Computed properties of TaZr2NbO8 (P-4m2)

TaZr2NbO8 was modelled from HfZr2TiO8 (P-4m2; itself made from HfO2 by substitution) by replacing Ti by Nb, then replacing Hf by Ta.

We optimised the atoms and lattice with plane-wave PBEsol in VASP, keeping the symmetry. For comparison we relaxed it with the machine-learned potential MACE-MPA-0.

Computing times, on virtual CPUs of a shared server
Method | k-points | One run
PBEsol (VASP) | 8×8×3 | 2.8 min on 2 CPUs
LAK (VASP) | 8×8×3 | 5.4 min on 4 CPUs
MACE-MPA-0 | n/a | under 1 s on 1 CPU
One run is the wall time to compute the 12-atom cell from scratch, at fixed geometry with those k-points, plus any analysis of its bands, orbitals and charges, which differs between methods.

A machine-learned potential finds that this structure, once disturbed, distorts and gains at least 117 meV per atom. The density of states is a broadened average over interpolated bands, and can be 20% or more from the value at the Fermi level itself. The orbitals' densities at the program's own Fermi level add up to more than the PBEsol density of states. Two such values in three are over 10% too low, and some by half.

The crystal is tetragonal, P-4m2 (No. 115), with a = 3.561 Å, c = 10.104 Å. Its sites are O 2g (0, 1/2, 0.0985), 2g (1/2, 0, 0.1427), 2g (1/2, 0, 0.3987), 2g (0, 1/2, 0.3560); Nb 1c (1/2, 1/2, 1/2); Zr 2e (0, 0, 0.2528); Ta 1b (1/2, 1/2, 0).

Property | PBEsol | MACE-MPA-0
Formation energy (eV/atom) | −2.987 | −2.992
Volume per atom (Å³) | 10.68 | 11.23
Density of states within 0.4 eV of E_F (states/eV per atom) | 0.52 | n/a

It has no band gap in PBEsol, and the states at the Fermi level are mainly Nb d and Ta d.

At 0 K, MACE-MPA-0 finds it unstable, with imaginary vibration at the zone centre (down to 101i cm⁻¹).